Relaxed structures: Mg2B

In Mg2B, every Mg atom was replaced by Al, Cd or Hg. Each began in the structure of Mg2B, and the atoms and the lattice relaxed within its symmetry.

Mg2B (P-3m1), relaxed in PBEsol (our DFT code):
{"group": "P-3m1", "cell": {"a": 3.137, "c": 11.082}, "sites": [["B", "2d", "1/3", "2/3", 0.0012], ["Mg", "2c", 0, 0, 0.1483], ["Mg", "2d", "1/3", "2/3", 0.3838]]}

Mg2B (P-3m1), relaxed in OFR2 (VASP):
{"group": "P-3m1", "cell": {"a": 3.133, "c": 11.032}, "sites": [["B", "2d", "1/3", "2/3", 0.0014], ["Mg", "2c", 0, 0, 0.1494], ["Mg", "2d", "1/3", "2/3", 0.3837]]}

Mg2B (P-3m1), relaxed in LDA (CP2K):
{"group": "P-3m1", "cell": {"a": 3.13, "c": 10.977}, "sites": [["B", "2d", "1/3", "2/3", 0.0013], ["Mg", "2c", 0, 0, 0.1493], ["Mg", "2d", "1/3", "2/3", 0.3849]]}

Al2B (P-3m1), relaxed in PBEsol (our DFT code):
{"group": "P-3m1", "cell": {"a": 2.961, "c": 10.002}, "sites": [["Al", "2c", 0, 0, 0.1658], ["Al", "2d", "1/3", "2/3", 0.3877], ["B", "2d", "1/3", "2/3", 0.9955]]}

Al2B (P-3m1), relaxed in OFR2 (VASP):
{"group": "P-3m1", "cell": {"a": 2.958, "c": 9.979}, "sites": [["Al", "2c", 0, 0, 0.1681], ["Al", "2d", "1/3", "2/3", 0.3887], ["B", "2d", "1/3", "2/3", 0.9952]]}

Al2B (P-3m1), relaxed in HSE06 (our DFT code):
{"group": "P-3m1", "cell": {"a": 2.948, "c": 10.139}, "sites": [["Al", "2c", 0, 0, 0.1653], ["Al", "2d", "1/3", "2/3", 0.3886], ["B", "2d", "1/3", "2/3", 0.9946]]}

Al2B (P-3m1), relaxed in LDA (CP2K):
{"group": "P-3m1", "cell": {"a": 2.936, "c": 9.859}, "sites": [["Al", "2c", 0, 0, 0.1663], ["Al", "2d", "1/3", "2/3", 0.3882], ["B", "2d", "1/3", "2/3", 0.9949]]}

Cd2B (P-3m1), relaxed in PBEsol (our DFT code) (doubtful):
{"group": "P-3m1", "cell": {"a": 3.139, "c": 11.1}, "sites": [["B", "2d", "1/3", "2/3", 0.0007], ["Cd", "2c", 0, 0, 0.1748], ["Cd", "2d", "1/3", "2/3", 0.3914]]}

Cd2B (P-3m1), relaxed in r2SCAN (our DFT code):
{"group": "P-3m1", "cell": {"a": 3.153, "c": 11.329}, "sites": [["B", "2d", "1/3", "2/3", 0.0008], ["Cd", "2c", 0, 0, 0.1755], ["Cd", "2d", "1/3", "2/3", 0.3917]]}

Cd2B (P-3m1), relaxed in OFR2 (VASP):
{"group": "P-3m1", "cell": {"a": 3.142, "c": 11.293}, "sites": [["B", "2d", "1/3", "2/3", 0.0006], ["Cd", "2c", 0, 0, 0.1782], ["Cd", "2d", "1/3", "2/3", 0.3926]]}

Cd2B (P-3m1), relaxed in HSE06 (our DFT code):
{"group": "P-3m1", "cell": {"a": 3.186, "c": 11.154}, "sites": [["B", "2d", "1/3", "2/3", 0.0008], ["Cd", "2c", 0, 0, 0.1718], ["Cd", "2d", "1/3", "2/3", 0.3906]]}

Cd2B (P-3m1), relaxed in LDA (CP2K):
{"group": "P-3m1", "cell": {"a": 3.116, "c": 11.082}, "sites": [["B", "2d", "1/3", "2/3", 0.0006], ["Cd", "2c", 0, 0, 0.1761], ["Cd", "2d", "1/3", "2/3", 0.3918]]}

Hg2B (P-3m1), unstable to distortion according to a learned potential, relaxed in r2SCAN (our DFT code):
{"group": "P-3m1", "cell": {"a": 3.058, "c": 14.099}, "sites": [["B", "2d", "1/3", "2/3", 0.9999], ["Hg", "2c", 0, 0, 0.1733], ["Hg", "2d", "1/3", "2/3", 0.3899]]}

Hg2B (P-3m1), unstable to distortion according to a learned potential, relaxed in OFR2 (VASP):
{"group": "P-3m1", "cell": {"a": 3.047, "c": 13.81}, "sites": [["B", "2d", "1/3", "2/3", 0.9999], ["Hg", "2c", 0, 0, 0.1763], ["Hg", "2d", "1/3", "2/3", 0.3914]]}

Hg2B (P-3m1), unstable to distortion according to a learned potential, relaxed in HSE06 (our DFT code):
{"group": "P-3m1", "cell": {"a": 3.061, "c": 13.874}, "sites": [["B", "2d", "1/3", "2/3", 0], ["Hg", "2c", 0, 0, 0.1672], ["Hg", "2d", "1/3", "2/3", 0.3851]]}

Hg2B (P-3m1), unstable to distortion according to a learned potential, relaxed in LDA (CP2K):
{"group": "P-3m1", "cell": {"a": 3.014, "c": 13.031}, "sites": [["B", "2d", "1/3", "2/3", 0], ["Hg", "2c", 0, 0, 0.1767], ["Hg", "2d", "1/3", "2/3", 0.3913]]}

Cd2B (P-3m1), held on the lattice of Mg2B, relaxed in PBEsol (our DFT code):
{"group": "P-3m1", "cell": {"a": 3.137, "c": 11.084}, "sites": [["B", "2d", "1/3", "2/3", 0.0007], ["Cd", "2c", 0, 0, 0.1749], ["Cd", "2d", "1/3", "2/3", 0.3915]]}

Cd2B (P-3m1), held on the lattice of Mg2B, relaxed in OFR2 (VASP):
{"group": "P-3m1", "cell": {"a": 3.133, "c": 11.032}, "sites": [["B", "2d", "1/3", "2/3", 0.0007], ["Cd", "2c", 0, 0, 0.1786], ["Cd", "2d", "1/3", "2/3", 0.3927]]}

Cd2B (P-3m1), held on the lattice of Mg2B, relaxed in LDA (CP2K):
{"group": "P-3m1", "cell": {"a": 3.131, "c": 10.975}, "sites": [["B", "2d", "1/3", "2/3", 0.0006], ["Cd", "2c", 0, 0, 0.1761], ["Cd", "2d", "1/3", "2/3", 0.3917]]}
